Computed properties of RhNi3Si2 (Pmc21)

The starting structure is a calculated one from the Alexandria database (agm005605599).

Method
Structure relaxed by r2SCAN in our DFT code. Also run on that structure: the hybrid HSE06 (our DFT code). Relaxed separately: PBEsol (our DFT code) and the machine-learned potential SevenNet-l3i5.

Computing times, on virtual CPUs of a shared AMD EPYC server
Method | k-points | One run
r2SCAN (our DFT code) | 8×4×6 | 1.9 min on 1 CPU
r2SCAN (VASP) | 8×4×6 | not given
PBEsol (our DFT code) | 8×4×6 | 90 s on 1 CPU
r2SCAN+rVV10 (our DFT code) | 8×4×6 | 83 s on 1 CPU
HSE06 (our DFT code) | 8×4×6 | 3.9 min on 6 CPUs
HISS (our DFT code) | 8×4×6 | 3.2 min on 6 CPUs
SevenNet-l3i5 | n/a | under 1 s on 1 CPU
One run is the wall time to compute the 12-atom cell from scratch, at fixed geometry with those k-points, plus any analysis of its bands, orbitals and charges, which differs between methods.

The properties listed below are for a state with no moment on Ni. HSE06 tends to make a metal's bands too wide and its moments too large, so a GGA is often nearer to measurement. The density of states is a broadened average over interpolated bands, and can be 20% or more from the value at the Fermi level itself.

Structure
The crystal is orthorhombic (Pmc21). Its primitive cell in extended XYZ format, in Å:
12
Lattice="3.5937 0 0 0 6.8944 0 0 0 5.5561" pbc="T T T"
Si 0 2.599 1.155
Si 0 4.296 3.933
Si 1.797 0.823 3.95
Si 1.797 6.072 1.172
Ni 0 0.51 0.002
Ni 0 6.384 2.78
Ni 0 2.07 3.346
Ni 0 4.825 0.568
Ni 1.797 1.292 1.735
Ni 1.797 5.602 4.513
Rh 1.797 2.924 5.123
Rh 1.797 3.971 2.345

Properties
Property | r2SCAN | HSE06 | PBEsol | SevenNet-l3i5
Formation energy (eV/atom) | −0.629 | n/a | −0.696 | −0.649
Volume per atom (Å³) | 11.47 | n/a | 11.39 | 11.84
Bulk modulus (GPa) | n/a | n/a | 229 | 191
Density of states within 0.4 eV of E_F (states/eV per atom) | 0.30 | 0.20 | 0.32 | n/a
Shear modulus (GPa) | n/a | n/a | 77 | 54
Debye temperature from elasticity (K) | n/a | n/a | 457 | 387
Highest phonon at Γ (cm⁻¹) | n/a | n/a | 451 | 414

It has no band gap in r2SCAN, and the states at the Fermi level are mainly Ni d and Rh d. It has none in HSE06 or HISS either.

Stability
At 0 K, PBEsol finds no imaginary vibration at the zone centre.